Relaxed structures: CaSiO3

In CaSiO3, one Si atom in 8 was replaced by B or Bi. All runs used one cell of 40 atoms, in which the atoms and the lattice relaxed.

CaSiO3 (Pm-3m), relaxed in optPBE-vdW (VASP):
{"group": "Pm-3m", "cell": {"a": 3.611}, "sites": [["Ca", "1a", 0, 0, 0], ["O", "3c", 0, 0.5, 0.5], ["Si", "1b", 0.5, 0.5, 0.5]]}

CaSiO3 (Pm-3m), relaxed in r2SCAN+rVV10 (our DFT code):
{"group": "Pm-3m", "cell": {"a": 3.563}, "sites": [["Ca", "1a", 0, 0, 0], ["O", "3c", 0, 0.5, 0.5], ["Si", "1b", 0.5, 0.5, 0.5]]}

B substituting for Si in CaSiO3 (Pm-3m), 1 in 8, relaxed in r2SCAN (our DFT code) (doubtful: the cell's symmetry or starting geometry may have kept it from a lower structure):
{"group": "Pm-3m", "cell": {"a": 7.117}, "sites": [["B", "1a", 0, 0, 0], ["Ca", "8g", 0.2451, 0.2451, 0.2451], ["O", "6e", 0, 0, 0.2477], ["O", "6f", 0.2495, 0.5, 0.5], ["O", "12h", 0, 0.25, 0.5], ["Si", "1b", 0.5, 0.5, 0.5], ["Si", "3c", 0, 0.5, 0.5], ["Si", "3d", 0, 0, 0.5]]}

B substituting for Si in CaSiO3 (Pm-3m), 1 in 8, relaxed in PBEsol (our DFT code) (doubtful: the cell's symmetry or starting geometry may have kept it from a lower structure):
{"group": "Pm-3m", "cell": {"a": 7.113}, "sites": [["B", "1a", 0, 0, 0], ["Ca", "8g", 0.2448, 0.2448, 0.2448], ["O", "6e", 0, 0, 0.2467], ["O", "6f", 0.2494, 0.5, 0.5], ["O", "12h", 0, 0.2499, 0.5], ["Si", "1b", 0.5, 0.5, 0.5], ["Si", "3c", 0, 0.5, 0.5], ["Si", "3d", 0, 0, 0.5]]}

B substituting for Si in CaSiO3 (Pm-3m), 1 in 8, relaxed in optPBE-vdW (VASP) (doubtful: the cell's symmetry or starting geometry may have kept it from a lower structure):
{"group": "Pm-3m", "cell": {"a": 7.198}, "sites": [["B", "1a", 0, 0, 0], ["Ca", "8g", 0.245, 0.245, 0.245], ["O", "6e", 0, 0, 0.2475], ["O", "6f", 0.2495, 0.5, 0.5], ["O", "12h", 0, 0.25, 0.5], ["Si", "1b", 0.5, 0.5, 0.5], ["Si", "3c", 0, 0.5, 0.5], ["Si", "3d", 0, 0, 0.5]]}

B substituting for Si in CaSiO3 (Pm-3m), 1 in 8, relaxed in r2SCAN+rVV10 (our DFT code) (doubtful: the cell's symmetry or starting geometry may have kept it from a lower structure):
{"group": "Pm-3m", "cell": {"a": 7.102}, "sites": [["B", "1a", 0, 0, 0], ["Ca", "8g", 0.2451, 0.2451, 0.2451], ["O", "6e", 0, 0, 0.2476], ["O", "6f", 0.2495, 0.5, 0.5], ["O", "12h", 0, 0.25, 0.5], ["Si", "1b", 0.5, 0.5, 0.5], ["Si", "3c", 0, 0.5, 0.5], ["Si", "3d", 0, 0, 0.5]]}

Bi substituting for Si in CaSiO3 (Pm-3m), 1 in 8, spin-polarized, relaxed in r2SCAN (our DFT code):
{"group": "Pm-3m", "cell": {"a": 7.352}, "sites": [["Bi", "1a", 0, 0, 0], ["Ca", "8g", 0.259, 0.259, 0.259], ["O", "6e", 0, 0, 0.2777], ["O", "6f", 0.2539, 0.5, 0.5], ["O", "12h", 0, 0.2559, 0.5], ["Si", "1b", 0.5, 0.5, 0.5], ["Si", "3c", 0, 0.5, 0.5], ["Si", "3d", 0, 0, 0.5]]}

Bi substituting for Si in CaSiO3 (Pm-3m), 1 in 8, spin-polarized, relaxed in PBEsol (our DFT code):
{"group": "Pm-3m", "cell": {"a": 7.354}, "sites": [["Bi", "1a", 0, 0, 0], ["Ca", "8g", 0.2593, 0.2593, 0.2593], ["O", "6e", 0, 0, 0.277], ["O", "6f", 0.2538, 0.5, 0.5], ["O", "12h", 0, 0.2557, 0.5], ["Si", "1b", 0.5, 0.5, 0.5], ["Si", "3c", 0, 0.5, 0.5], ["Si", "3d", 0, 0, 0.5]]}

Bi substituting for Si in CaSiO3 (Pm-3m), 1 in 8, spin-polarized, relaxed in optPBE-vdW (VASP):
{"group": "Pm-3m", "cell": {"a": 7.439}, "sites": [["Bi", "1a", 0, 0, 0], ["Ca", "8g", 0.2592, 0.2592, 0.2592], ["O", "6e", 0, 0, 0.2778], ["O", "6f", 0.2541, 0.5, 0.5], ["O", "12h", 0, 0.2561, 0.5], ["Si", "1b", 0.5, 0.5, 0.5], ["Si", "3c", 0, 0.5, 0.5], ["Si", "3d", 0, 0, 0.5]]}

Bi substituting for Si in CaSiO3 (Pm-3m), 1 in 8, spin-polarized, relaxed in r2SCAN+rVV10 (our DFT code):
{"group": "Pm-3m", "cell": {"a": 7.336}, "sites": [["Bi", "1a", 0, 0, 0], ["Ca", "8g", 0.2588, 0.2588, 0.2588], ["O", "6e", 0, 0, 0.2775], ["O", "6f", 0.2538, 0.5, 0.5], ["O", "12h", 0, 0.2557, 0.5], ["Si", "1b", 0.5, 0.5, 0.5], ["Si", "3c", 0, 0.5, 0.5], ["Si", "3d", 0, 0, 0.5]]}

Bi substituting for Si in CaSiO3 (Pm-3m), 1 in 8, spin-polarized, relaxed in HISS (our DFT code):
{"group": "Pm-3m", "cell": {"a": 7.309}, "sites": [["Bi", "1a", 0, 0, 0], ["Ca", "8g", 0.259, 0.259, 0.259], ["O", "6e", 0, 0, 0.2775], ["O", "6f", 0.2539, 0.5, 0.5], ["O", "12h", 0, 0.2559, 0.5], ["Si", "1b", 0.5, 0.5, 0.5], ["Si", "3c", 0, 0.5, 0.5], ["Si", "3d", 0, 0, 0.5]]}
